Crystal record: Cd5SnS4Se2 (P-3m1)

Cd5SnS4Se2 was modelled from Pb5SnS4Se2 (P-3m1; itself made from PbS by substitution) by replacing Pb by Cd.

Structure relaxed by r2SCAN in a DFT program. Relaxed separately: PBEsol, the machine-learned potential PET-OMAD-S and the hybrid HSE06.

Computing times, on virtual CPUs of a shared Intel Xeon server
Method | k-points | One run
r2SCAN | 8×8×2 | 1.9 min on 2 CPUs
PBEsol | 8×8×2 | 1.9 min on 1 CPU
r2SCAN+rVV10 | 8×8×2 | 2 min on 2 CPUs
HSE06 | 4×4×1 | 2.4 min on 1 CPU
HISS | 4×4×1 | 2.5 min on 1 CPU
PET-OMAD-S | n/a | under 1 s on 1 CPU
One run is the wall time to compute the 12-atom cell from scratch, at fixed geometry with those k-points, plus any analysis of its bands, orbitals and charges, which differs between methods. Semilocal runs correct the energies, forces and stresses of HSE06 and HISS for a coarse k-mesh, and a single run's time leaves them out.

The formation energy's elemental references include the S8 molecule.

The crystal is trigonal (P-3m1). Its primitive cell in POSCAR format:
Cd5SnS4Se2
1.0
0 -3.4266 1.9784
0 3.4266 1.9784
-19.3328 0 0
S Se Sn Cd
4 2 1 5
Direct
0 0 0.2476
0.6667 0.3333 0.0894
0.3333 0.6667 0.9106
0 0 0.7524
0.6667 0.3333 0.5862
0.3333 0.6667 0.4138
0 0 0
0.6667 0.3333 0.3285
0.3333 0.6667 0.1695
0.6667 0.3333 0.8305
0.3333 0.6667 0.6715
0 0 0.5

Sn has 6 S at 2.87 Å.

At 0 K, r2SCAN finds no imaginary vibration at the zone centre.

Property | r2SCAN | PBEsol | PET-OMAD-S | HSE06
Formation energy (eV/atom) | −0.657 | −0.519 | −0.503 | −0.584
Volume per atom (Å³) | 21.84 | 21.15 | 21.20 | 21.85
Bulk modulus (GPa) | n/a | 75 | 71 | n/a
Shear modulus (GPa) | n/a | 33 | 30 | n/a
Debye temperature from elasticity (K) | n/a | 274 | 264 | n/a
Highest TO phonon at Γ (cm⁻¹) | 258 | 250 | 243 | n/a

It has no band gap in r2SCAN.